Crystal record: VN2S6 (R3)

This crystal was built from VP2S6 (R3) by replacing P by N.

How was it computed?
VASP relaxed the cell in r2SCAN+D3(BJ), with PBE PAW potentials (N, S, V_sv), a 520 eV cutoff, Gaussian smearing of 0.1 eV. That geometry also served for the hybrid HSE06+D3(BJ) (VASP). A copy was also relaxed with rev-vdW-DF2 (VASP).

Computing times, on virtual CPUs of a shared Intel Xeon server
Method | k-points | One run
r2SCAN+D3(BJ) (VASP) | 6×6×6 | not given
r2SCAN+D3(BJ) (GPAW) | 6×6×6 | 6.2 min on 8 CPUs
rev-vdW-DF2 (VASP) | 6×6×6 | not given
r2SCAN+rVV10 (VASP) | 6×6×6 | not given
HSE06+D3(BJ) (VASP) | 6×6×6 | not given
PBEsol+DMFT (w2dynamics) | 8×8×8 | not given
One run is the wall time to compute the 9-atom cell from scratch, at fixed geometry with those k-points, plus any analysis of its bands, orbitals and charges, which differs between methods. HSE06+D3(BJ) (VASP) takes its exact exchange from every second k-point along each axis. DMFT's k-points and times are for primitive cells, which can have fewer atoms, and one run covers its bands and all the iterations of its loop.

The formation energy's elemental references include the S8 molecule. HSE06+D3(BJ) tends to make a metal's bands too wide and its moments too large, so a GGA is often nearer to measurement. The density of states is a broadened average over interpolated bands, and can be 20% or more from the value at the Fermi level itself.

Where are the atoms?
The crystal is trigonal (R3). Its primitive cell in POSCAR format:
VN2S6
1.0
-2.7562 4.7739 0
2.7562 4.7739 0
-2.7562 -1.5913 -5.8505
N S V
2 6 1
Direct
0.7393 0.5213 0.782
0.5936 0.8127 0.2191
0.8686 0.8697 0.2512
0.2617 0.1198 0.2512
0.6185 0.5129 0.2512
0.7901 0.7817 0.7477
0.4282 0.5379 0.7477
0.034 0.1759 0.7477
0.9994 0.0012 0.0018

What does the calculation predict?
Property | r2SCAN+D3(BJ) | HSE06+D3(BJ) | rev-vdW-DF2
Formation energy (eV/atom) | 0.060 | n/a | 0.018
Volume per atom (Å³) | 17.11 | n/a | 16.30
Density of states at E_F (states/eV per atom) | 0.39 | 0.30 | 0.43

It has no band gap in r2SCAN+D3(BJ), and the states at the Fermi level are mainly S p and V d. It has none in HSE06+D3(BJ) either. Dynamical mean-field theory (PBEsol+DMFT in w2dynamics; U = 5.8 eV and J = 0.64 eV on V d; a static U of 6 eV on N p and 3 eV on S p) describes the paramagnet at 600 K. Such results depend on U and J, and some true Mott insulators stay metals. The paramagnet is a Fermi liquid. It has a mass enhancement of 1.1 and no large unscreened d moment.

What is known of its stability?
In r2SCAN+D3(BJ) it is unstable against its elements.